Relaxed structures: LaNiO2

In LaNiO2, one Ni atom in 8 was replaced by Sc, Rh or Hf. All runs used one cell of 32 atoms, in which the atoms and the lattice relaxed.

Sc substituting for Ni in LaNiO2 (P4/mmm), 1 in 8, spin-polarized, relaxed in r2SCAN:
{"group": "I4/mmm", "cell": {"a": 7.963, "c": 13.535}, "sites": [["La", "16m", 0.2424, 0.2424, 0.1266], ["Ni", "2a", 0, 0, 0], ["Ni", "4c", 0, 0.5, 0], ["Ni", "4d", 0, 0.5, 0.25], ["Ni", "4e", 0, 0, 0.2673], ["O", "8i", 0, 0.2485, 0], ["O", "8j", 0, 0.2532, 0.5], ["O", "16n", 0, 0.2501, 0.2478], ["Sc", "2b", 0, 0, 0.5]]}

Sc substituting for Ni in LaNiO2 (P4/mmm), 1 in 8, spin-polarized, relaxed in PBEsol (doubtful):
{"group": "I4/mmm", "cell": {"a": 7.853, "c": 13.393}, "sites": [["La", "16m", 0.2423, 0.2423, 0.127], ["Ni", "2a", 0, 0, 0], ["Ni", "4c", 0, 0.5, 0], ["Ni", "4d", 0, 0.5, 0.25], ["Ni", "4e", 0, 0, 0.2718], ["O", "8i", 0, 0.2455, 0], ["O", "8j", 0, 0.2564, 0.5], ["O", "16n", 0, 0.2506, 0.2513], ["Sc", "2b", 0, 0, 0.5]]}

Rh substituting for Ni in LaNiO2 (P4/mmm), 1 in 8, spin-polarized, relaxed in r2SCAN:
{"group": "I4/mmm", "cell": {"a": 7.931, "c": 13.482}, "sites": [["La", "16m", 0.2495, 0.2495, 0.125], ["Ni", "2a", 0, 0, 0], ["Ni", "4c", 0, 0.5, 0], ["Ni", "4d", 0, 0.5, 0.25], ["Ni", "4e", 0, 0, 0.2492], ["O", "8i", 0, 0.2505, 0], ["O", "8j", 0, 0.2557, 0.5], ["O", "16n", 0, 0.2503, 0.2493], ["Rh", "2b", 0, 0, 0.5]]}

Rh substituting for Ni in LaNiO2 (P4/mmm), 1 in 8, spin-polarized, relaxed in PBEsol (doubtful):
{"group": "I4/mmm", "cell": {"a": 7.823, "c": 13.391}, "sites": [["La", "16m", 0.2492, 0.2492, 0.1255], ["Ni", "2a", 0, 0, 0], ["Ni", "4c", 0, 0.5, 0], ["Ni", "4d", 0, 0.5, 0.25], ["Ni", "4e", 0, 0, 0.2494], ["O", "8i", 0, 0.2478, 0], ["O", "8j", 0, 0.2576, 0.5], ["O", "16n", 0, 0.2504, 0.2497], ["Rh", "2b", 0, 0, 0.5]]}

Rh substituting for Ni in LaNiO2 (P4/mmm), 1 in 8, spin-polarized, relaxed in HSE06:
{"group": "I4/mmm", "cell": {"a": 7.959, "c": 13.361}, "sites": [["La", "16m", 0.2495, 0.2495, 0.3747], ["Ni", "2b", 0, 0, 0.5], ["Ni", "4c", 0, 0.5, 0], ["Ni", "4d", 0, 0.5, 0.25], ["Ni", "4e", 0, 0, 0.2502], ["O", "8i", 0, 0.2534, 0], ["O", "8j", 0, 0.2507, 0.5], ["O", "16n", 0, 0.2504, 0.2511], ["Rh", "2a", 0, 0, 0]]}

Hf substituting for Ni in LaNiO2 (P4/mmm), 1 in 8, spin-polarized, relaxed in r2SCAN:
{"group": "I4/mmm", "cell": {"a": 7.985, "c": 13.577}, "sites": [["Hf", "2a", 0, 0, 0], ["La", "16m", 0.2391, 0.2391, 0.3717], ["Ni", "2b", 0, 0, 0.5], ["Ni", "4c", 0, 0.5, 0], ["Ni", "4d", 0, 0.5, 0.25], ["Ni", "4e", 0, 0, 0.2191], ["O", "8i", 0, 0.2534, 0], ["O", "8j", 0, 0.2484, 0.5], ["O", "16n", 0, 0.2495, 0.2537]]}

Hf substituting for Ni in LaNiO2 (P4/mmm), 1 in 8, spin-polarized, relaxed in PBEsol (doubtful):
{"group": "I4/mmm", "cell": {"a": 7.868, "c": 13.432}, "sites": [["Hf", "2b", 0, 0, 0.5], ["La", "16m", 0.2395, 0.2395, 0.1283], ["Ni", "2a", 0, 0, 0], ["Ni", "4c", 0, 0.5, 0], ["Ni", "4d", 0, 0.5, 0.25], ["Ni", "4e", 0, 0, 0.2854], ["O", "8i", 0, 0.246, 0], ["O", "8j", 0, 0.2573, 0.5], ["O", "16n", 0, 0.251, 0.2508]]}
